Relaxed structures: Ta6Ni7

In Ta6Ni7, every Ni atom was replaced by Pd or Pt. Each began in the structure of Ta6Ni7, and the atoms and the lattice relaxed within its symmetry.

Ta6Ni7 (R-3m), relaxed in PBEsol (our DFT code):
{"group": "R-3m", "cell": {"a": 4.807, "c": 26.164}, "sites": [["Ni", "3a", 0, 0, 0], ["Ni", "18h", 0.0007, 0.5003, 0.5908], ["Ta", "6c", 0, 0, 0.1687], ["Ta", "6c", 0, 0, 0.3437], ["Ta", "6c", 0, 0, 0.4503]]}

Ta6Ni7 (R-3m), relaxed in N12 (VASP):
{"group": "R-3m", "cell": {"a": 4.809, "c": 26.166}, "sites": [["Ni", "3a", 0, 0, 0], ["Ni", "18h", 0.0007, 0.5003, 0.5912], ["Ta", "6c", 0, 0, 0.1682], ["Ta", "6c", 0, 0, 0.3447], ["Ta", "6c", 0, 0, 0.4507]]}

Ta6Ni7 (R-3m), relaxed in HSEsol (our DFT code):
{"group": "R-3m", "cell": {"a": 4.79, "c": 26.074}, "sites": [["Ni", "3a", 0, 0, 0], ["Ni", "18h", 0.0014, 0.5007, 0.5903], ["Ta", "6c", 0, 0, 0.1696], ["Ta", "6c", 0, 0, 0.3409], ["Ta", "6c", 0, 0, 0.4497]]}

Ta6Ni7 (R-3m), relaxed in HSE06 (our DFT code):
{"group": "R-3m", "cell": {"a": 4.832, "c": 26.289}, "sites": [["Ni", "3a", 0, 0, 0], ["Ni", "18h", 0.0012, 0.5006, 0.5901], ["Ta", "6c", 0, 0, 0.1696], ["Ta", "6c", 0, 0, 0.3406], ["Ta", "6c", 0, 0, 0.4497]]}

Ta6Pd7 (R-3m), relaxed in PBEsol (our DFT code):
{"group": "R-3m", "cell": {"a": 5.134, "c": 27.261}, "sites": [["Pd", "3a", 0, 0, 0], ["Pd", "18h", 0.002, 0.501, 0.4127], ["Ta", "6c", 0, 0, 0.1675], ["Ta", "6c", 0, 0, 0.3458], ["Ta", "6c", 0, 0, 0.4531]]}

Ta6Pd7 (R-3m), relaxed in N12 (VASP):
{"group": "R-3m", "cell": {"a": 5.143, "c": 27.323}, "sites": [["Pd", "3a", 0, 0, 0], ["Pd", "18h", 0.0021, 0.5011, 0.4128], ["Ta", "6c", 0, 0, 0.1678], ["Ta", "6c", 0, 0, 0.3457], ["Ta", "6c", 0, 0, 0.4533]]}

Ta6Pd7 (R-3m), relaxed in HSE06 (our DFT code):
{"group": "R-3m", "cell": {"a": 5.162, "c": 27.403}, "sites": [["Pd", "3a", 0, 0, 0], ["Pd", "18h", 0.0019, 0.5009, 0.413], ["Ta", "6c", 0, 0, 0.1685], ["Ta", "6c", 0, 0, 0.3427], ["Ta", "6c", 0, 0, 0.453]]}

Ta6Pt7 (R-3m), relaxed in N12 (VASP):
{"group": "R-3m", "cell": {"a": 5.174, "c": 27.479}, "sites": [["Pt", "3a", 0, 0, 0], ["Pt", "18h", 0.0011, 0.5006, 0.414], ["Ta", "6c", 0, 0, 0.1674], ["Ta", "6c", 0, 0, 0.3459], ["Ta", "6c", 0, 0, 0.4528]]}

Ta6Pt7 (R-3m), relaxed in HSEsol (our DFT code):
{"group": "R-3m", "cell": {"a": 5.15, "c": 27.382}, "sites": [["Pt", "3a", 0, 0, 0], ["Pt", "18h", 0.0008, 0.5004, 0.4137], ["Ta", "6c", 0, 0, 0.1674], ["Ta", "6c", 0, 0, 0.3457], ["Ta", "6c", 0, 0, 0.4529]]}

Ta6Pt7 (R-3m), relaxed in HSE06 (our DFT code):
{"group": "R-3m", "cell": {"a": 5.184, "c": 27.576}, "sites": [["Pt", "3a", 0, 0, 0], ["Pt", "18h", 0.0008, 0.5004, 0.4138], ["Ta", "6c", 0, 0, 0.1676], ["Ta", "6c", 0, 0, 0.3453], ["Ta", "6c", 0, 0, 0.4528]]}

Ta6Pd7 (R-3m), held on the lattice of Ta6Ni7, relaxed in r2SCAN (our DFT code):
{"group": "R-3m", "cell": {"a": 4.828, "c": 26.279}, "sites": [["Pd", "3a", 0, 0, 0], ["Pd", "18h", 0.0021, 0.501, 0.4119], ["Ta", "6c", 0, 0, 0.167], ["Ta", "6c", 0, 0, 0.3481], ["Ta", "6c", 0, 0, 0.454]]}

Ta6Pd7 (R-3m), held on the lattice of Ta6Ni7, relaxed in PBEsol (our DFT code):
{"group": "R-3m", "cell": {"a": 4.807, "c": 26.164}, "sites": [["Pd", "3a", 0, 0, 0], ["Pd", "18h", 0.002, 0.501, 0.4119], ["Ta", "6c", 0, 0, 0.167], ["Ta", "6c", 0, 0, 0.3481], ["Ta", "6c", 0, 0, 0.4539]]}

Ta6Pd7 (R-3m), held on the lattice of Ta6Ni7, relaxed in N12 (VASP):
{"group": "R-3m", "cell": {"a": 4.809, "c": 26.168}, "sites": [["Pd", "3a", 0, 0, 0], ["Pd", "18h", 0.0022, 0.5011, 0.4117], ["Ta", "6c", 0, 0, 0.1671], ["Ta", "6c", 0, 0, 0.3482], ["Ta", "6c", 0, 0, 0.454]]}

Ta6Pd7 (R-3m), held on the lattice of Ta6Ni7, relaxed in HSE06 (our DFT code):
{"group": "R-3m", "cell": {"a": 4.832, "c": 26.288}, "sites": [["Pd", "3a", 0, 0, 0], ["Pd", "18h", 0.0019, 0.5009, 0.412], ["Ta", "6c", 0, 0, 0.1674], ["Ta", "6c", 0, 0, 0.3475], ["Ta", "6c", 0, 0, 0.4538]]}
